Relaxed structures: Sr2Cu4GeAs3

One point defect at a time was put into Sr2Cu4GeAs3: Cu vacancy (site 3 of 3); As interstitial; N interstitial. The perfect cell has 30 atoms. Its lattice was held, and the atoms relaxed.

A neutral Cu vacancy (site 3 of 3) in Sr2Cu4GeAs3 (P-4m2), 30-atom cell, relaxed in r2SCAN:
29
Lattice="4.2459 4.2459 0 4.2459 -8.4918 0 0 0 -10.252" pbc="T T T"
Cu 4.227 -4.232 -10.245
Cu 6.357 -2.1 -10.249
Cu 0.018 -0.014 -10.245
Cu 2.135 2.1 -10.249
As 6.369 -4.246 -8.931
As 2.132 -0.009 -8.891
As 6.36 0.009 -8.891
Sr 4.246 -6.369 -7.809
Sr 4.243 -2.126 -7.748
Sr 4.248 2.126 -7.748
Cu 6.369 -4.246 -6.504
Cu 2.147 -4.274 -6.414
Cu 2.099 0.028 -6.414
Ge 6.323 -6.306 -5.113
As 8.44 -4.254 -5.134
As 4.298 -4.238 -5.134
Ge 6.415 -2.186 -5.113
Ge 2.123 -2.123 -5.131
As 4.246 0 -5.146
Cu 4.274 -2.116 -3.803
Cu 4.218 2.116 -3.803
Sr 2.167 -4.281 -2.538
Sr 6.369 -4.246 -2.492
Sr 2.079 0.035 -2.538
As 4.246 -6.369 -1.272
As 4.234 -2.111 -1.344
As 4.257 2.111 -1.344
Cu 2.123 -2.123 -0.006
Cu 4.246 0 0

A neutral Cu vacancy (site 3 of 3) in Sr2Cu4GeAs3 (P-4m2), 30-atom cell, relaxed in PBEsol:
29
Lattice="4.2053 4.2053 0 4.2053 -8.4107 0 0 0 -10.1611" pbc="T T T"
Cu 4.193 -4.202 -10.159
Cu 0.012 -0.004 -10.159
Cu 4.205 0 -10.158
As 6.308 -4.205 -8.849
As 2.109 -0.008 -8.821
As 6.301 0.008 -8.821
Sr 4.205 -6.308 -7.742
Sr 4.208 -2.109 -7.673
Sr 4.202 2.109 -7.673
Cu 2.121 -4.226 -6.382
Cu 6.308 -4.205 -6.435
Cu 2.084 0.02 -6.382
As 4.238 -4.224 -5.078
As 8.378 -4.187 -5.078
Ge 2.103 -2.103 -5.083
As 4.205 0 -5.103
Ge 6.218 -6.273 -5.049
Ge 6.398 -2.138 -5.049
Cu 4.243 -2.099 -3.766
Cu 4.168 2.099 -3.766
Sr 2.136 -4.226 -2.503
Sr 6.308 -4.205 -2.474
Sr 2.07 0.021 -2.503
As 4.205 -6.308 -1.299
As 4.199 -2.094 -1.328
As 4.212 2.094 -1.328
Cu 2.103 -2.103 -0.003
Cu 6.306 -2.087 -0.001
Cu 2.104 2.087 -0.001

A neutral As interstitial in Sr2Cu4GeAs3 (P-4m2), 30-atom cell, relaxed in r2SCAN:
31
Lattice="4.2459 4.2459 0 4.2459 -8.4918 0 0 0 -10.252" pbc="T T T"
Cu 2.123 -2.123 -10.224
Cu 4.246 0 -10.229
As 7.15 -5.036 -9.031
As 5.588 -3.456 -9.031
As 2.237 -0.118 -8.784
As 6.255 0.118 -8.784
Sr 4.246 -6.369 -7.995
Sr 4.069 -1.927 -7.362
Sr 4.423 1.927 -7.362
Cu 6.369 -4.246 -6.676
Cu 2.214 -4.321 -6.351
Cu 2.031 0.075 -6.351
Ge 6.286 -6.27 -5.13
As 4.338 -4.322 -5.132
As 8.4 -4.17 -5.132
Ge 6.451 -2.222 -5.13
Ge 2.123 -2.123 -5.01
As 4.246 0 -5.018
Cu 4.308 -2.193 -3.846
Cu 4.183 2.193 -3.846
Cu 4.246 -6.369 -3.71
Sr 2.149 -0.014 -2.651
Sr 6.343 0.014 -2.651
Sr 6.369 -4.246 -2.296
As 4.208 -2.084 -1.428
As 4.284 2.084 -1.428
As 4.246 -6.369 -1.286
Cu 3.806 -4.163 -0.146
Cu 6.291 -1.675 -0.139
Cu 0.44 -0.083 -0.146
Cu 2.201 1.675 -0.139

A neutral As interstitial in Sr2Cu4GeAs3 (P-4m2), 30-atom cell, relaxed in PBEsol:
31
Lattice="4.2053 4.2053 0 4.2053 -8.4107 0 0 0 -10.1611" pbc="T T T"
Cu 2.103 -2.103 -10.135
Cu 4.205 0 -10.139
As 7.093 -4.999 -8.953
As 5.523 -3.412 -8.953
As 2.216 -0.116 -8.702
As 6.195 0.116 -8.702
Sr 4.205 -6.308 -7.92
Sr 4.028 -1.91 -7.287
Sr 4.382 1.91 -7.287
Cu 6.308 -4.205 -6.63
Cu 2.188 -4.277 -6.302
Cu 2.017 0.071 -6.302
Ge 6.233 -6.214 -5.084
As 4.294 -4.275 -5.086
As 8.322 -4.135 -5.086
Ge 6.383 -2.197 -5.084
Ge 2.103 -2.103 -4.962
As 4.205 0 -4.971
Cu 4.268 -2.169 -3.798
Cu 4.143 2.169 -3.798
Cu 4.205 -6.308 -3.669
Sr 2.129 -0.015 -2.63
Sr 6.282 0.015 -2.63
Sr 6.308 -4.205 -2.276
As 4.165 -2.062 -1.408
As 4.245 2.062 -1.408
As 4.205 -6.308 -1.274
Cu 3.771 -4.13 -0.157
Cu 6.236 -1.66 -0.151
Cu 0.435 -0.076 -0.157
Cu 2.174 1.66 -0.151

A neutral N interstitial in Sr2Cu4GeAs3 (P-4m2), 30-atom cell, relaxed in r2SCAN:
31
Lattice="4.2459 4.2459 0 4.2459 -8.4918 0 0 0 -10.252" pbc="T T T"
As 6.389 -4.311 -9.03
As 2.103 -4.181 -9.03
As 2.123 0 -8.898
Sr 4.253 -6.355 -7.81
Sr 4.239 -2.137 -7.81
Sr 4.246 2.123 -7.774
Cu 6.383 -4.166 -6.551
N 6.369 -2.123 -6.607
Cu 6.354 -0.08 -6.551
Cu 2.123 0 -6.451
Ge 6.378 -6.309 -5.186
Ge 2.114 -2.183 -5.186
As 4.246 -4.246 -5.098
As 4.233 0.029 -5.113
As 4.259 4.217 -5.113
Ge 6.369 -2.123 -4.821
Cu 4.31 -6.366 -3.8
Cu 4.182 -2.126 -3.8
Cu 4.246 2.123 -3.841
Sr 2.123 0 -2.565
Sr 6.374 -4.271 -2.46
Sr 2.118 -4.221 -2.46
As 4.258 -6.381 -1.367
As 4.233 -2.111 -1.367
As 4.246 2.123 -1.394
Cu 4.246 -4.246 -0.044
Cu 2.1 -2.05 -0.042
Cu 6.369 -2.123 -0.024
Cu 0.063 -0.009 -0.042
Cu 4.183 0.009 -0.042
Cu 2.146 2.05 -0.042

A neutral N interstitial in Sr2Cu4GeAs3 (P-4m2), 30-atom cell, relaxed in PBEsol:
31
Lattice="4.2053 4.2053 0 4.2053 -8.4107 0 0 0 -10.1611" pbc="T T T"
As 6.33 -4.266 -8.948
As 2.08 -4.145 -8.948
As 2.103 0 -8.822
Sr 4.222 -6.292 -7.746
Sr 4.189 -2.119 -7.746
Sr 4.205 2.103 -7.704
N 6.308 -2.103 -6.568
Cu 6.323 -4.124 -6.499
Cu 6.294 -0.081 -6.499
Cu 2.103 0 -6.407
Ge 6.318 -6.253 -5.14
As 4.205 -4.205 -5.059
Ge 2.093 -2.158 -5.14
As 0.012 -0.019 -5.069
As 4.193 0.019 -5.069
Ge 6.308 -2.103 -4.766
Cu 4.275 -6.303 -3.752
Cu 4.136 -2.108 -3.752
Cu 4.205 2.103 -3.797
Sr 2.103 0 -2.539
Sr 2.096 -4.182 -2.439
Sr 6.314 -4.229 -2.439
As 4.205 2.103 -1.379
As 4.217 -6.318 -1.348
As 4.193 -2.093 -1.348
Cu 4.205 -4.205 -0.044
Cu 6.308 -2.103 -0.022
Cu 2.079 -2.032 -0.044
Cu 0.061 -0.009 -0.041
Cu 4.144 0.009 -0.041
Cu 2.126 2.032 -0.044
